Crystal record: FeRh2In (P4/mmm)

The starting structure is a calculated one from the Alexandria database (agm003192191).

The geometry is from r2SCAN (our DFT code, 500 eV cutoff) under symmetry constraints. Values from the hybrid HSE06 (our DFT code), PBEsol (our DFT code) and the machine-learned potential MACE-MPA-0 follow a separate relaxation.

Computing times, on virtual CPUs of a shared AMD EPYC server
Method | k-points | One run
r2SCAN (our DFT code) | 12×12×6 | 74 s on 1 CPU
r2SCAN (VASP) | 12×12×6 | not given
PBEsol (our DFT code) | 12×12×6 | 46 s on 1 CPU
r2SCAN+SOC (VASP) | 12×12×6 | not given
r2SCAN+rVV10 (our DFT code) | 12×12×6 | 54 s on 1 CPU
HSE06 (our DFT code) | 10×10×5 | 2.1 min on 6 CPUs
MACE-MPA-0 | n/a | under 1 s on 1 CPU
PBEsol+DMFT (w2dynamics) | 14×14×6 | not given
One run is the wall time to compute the 4-atom cell from scratch, at fixed geometry with those k-points, plus any analysis of its bands, orbitals and charges, which differs between methods. DMFT's k-points and times are for primitive cells, which can have fewer atoms, and one run covers its bands and all the iterations of its loop.

r2SCAN tends to overstate a metal's moments. The Fermi velocity is from interpolated bands, which at times puts it 10 to 20% too low. HSE06 tends to make a metal's bands too wide and its moments too large, so a GGA is often nearer to measurement. The density of states is a broadened average over interpolated bands, and can be 20% or more from the value at the Fermi level itself. Bulk FeRh2In was computed with parallel spins. At its relaxed geometry under PBEsol, the lower of two antiparallel starts ends within 15 meV per magnetic atom, so the true order is left open.

Property | r2SCAN | HSE06 | PBEsol | MACE-MPA-0
Formation energy (eV/atom) | −0.360 | −0.606 | −0.188 | −0.238
Spin moment per atom (μB) | 1.18 | 1.28 | 1.05 | n/a
Volume per atom (Å³) | 14.94 | 15.01 | 14.62 | 15.37
Bulk modulus (GPa) | n/a | 188 | 196 | 173
Density of states at E_F (states/eV per atom) | 0.57 | 0.16 | 0.84 | n/a
Shear modulus (GPa) | n/a | 83 | 44 | 64
Highest phonon at Γ (cm⁻¹) | 248 | 259 | 227 | 200
Mean Fermi velocity (10⁵ m/s) | 3.4 | n/a | 2.3 | n/a

It has no band gap in r2SCAN, and the states at the Fermi level are mainly Rh d and Fe d. It has none in HSE06 either. Dynamical mean-field theory (PBEsol+DMFT in w2dynamics; U = 6.6 eV and J = 0.82 eV on Fe d; U = 4.5 eV and J = 0.67 eV on Rh d) describes the paramagnet at 600 K. Such results depend on U and J. The paramagnet is a bad metal, in which d electrons of Fe scatter too strongly to form quasiparticles, so it has no mass enhancement. It has unscreened d moments of up to 3.0 μB.

At 0 K, r2SCAN finds no imaginary vibration at the zone centre.

{"space_group": "P4/mmm (No. 123)", "abc_angstrom": [3.088, 3.088, 6.27], "angles": [90, 90, 90], "sites": [["Fe", "1c", 0.5, 0.5, 0], ["Rh", "2g", 0, 0, 0.2278], ["In", "1d", 0.5, 0.5, 0.5]]}